Relaxed structures: PbV2O6

Sheets with different numbers of (001) layers were taken from layered PbV2O6, stacked as in the bulk. Indices refer to the conventional cell of the ordered crystal (C2/m). Each sheet stands free in vacuum, and its atoms and in-plane lattice relaxed.

PbV2O6 (C2/m), relaxed in rev-vdW-DF2 (VASP):
{"group": "C2/m", "cell": {"a": 15.706, "b": 3.67, "c": 9.467, "beta": 110.17}, "sites": [["O", "4i", 0.0098, 0.5, 0.1718], ["O", "4i", 0.0939, 0, 0.4555], ["O", "4i", 0.1078, 0, 0.7929], ["O", "4i", 0.1616, 0.5, 0.0261], ["O", "4i", 0.1624, 0.5, 0.6927], ["O", "4i", 0.2294, 0.5, 0.3639], ["Pb", "4i", 0.1271, 0, 0.2222], ["V", "4i", 0.1009, 0.5, 0.8449], ["V", "4i", 0.162, 0, 0.6322]]}

A sheet of PbV2O6 (C2/m), 1 layer, relaxed in rev-vdW-DF2 (VASP):
18
Lattice="7.7897 -0.0783 0 -0.8414 3.6006 0 0 0 22.3505" pbc="T T F"
O 4.696 1.097 6.751
O 7.097 1.658 7.994
V 5.407 1.264 8.176
Pb 1.146 0.268 8.546
O 4.825 3.026 8.709
O 4.232 0.989 9.74
O 1.918 2.347 9.808
V 3.524 2.722 10.135
O 0.074 0.017 10.573
O 3.804 2.788 11.777
V 0.353 0.083 12.215
O 1.96 0.458 12.543
O -0.355 1.816 12.611
O 6.001 3.301 13.642
Pb 2.731 2.537 13.805
V 6.26 1.463 14.175
O 4.571 1.068 14.356
O 6.971 1.629 15.6

A sheet of PbV2O6 (C2/m), 2 layers, relaxed in rev-vdW-DF2 (VASP):
36
Lattice="7.9971 -0.022 0 -0.8379 3.5857 0 0 0 31.2357" pbc="T T F"
O 4.977 1.163 6.639
V 5.547 1.296 8.127
O 7.247 1.693 8.09
Pb 1.098 0.257 8.612
O 4.937 3.044 8.666
O 4.192 0.98 9.542
O 1.912 2.338 9.793
V 3.551 2.72 10.011
O 7.143 3.56 10.663
O 3.919 2.807 11.623
V 0.397 0.093 12.265
O 2.031 0.475 12.385
O -0.243 1.834 12.761
Pb 2.729 2.529 13.666
O 6.25 3.351 13.722
O 4.761 1.113 14.102
V 6.407 1.497 14.188
O 2.023 0.473 15.455
O 6.818 1.593 15.781
V 2.434 0.569 17.048
O 4.079 0.953 17.134
O 1.752 2.3 17.514
Pb 5.274 3.123 17.569
O 1.087 0.254 18.475
O 6.81 1.591 18.851
V 0.447 1.995 18.971
O 4.084 2.845 19.613
O 0.86 2.092 20.572
V 4.452 2.931 21.224
O 6.091 3.314 21.442
O 4.648 1.086 21.694
Pb -0.254 1.831 22.623
O 3.066 2.607 22.569
O 1.594 0.372 23.146
V 3.294 0.77 23.109
O 3.864 0.903 24.597
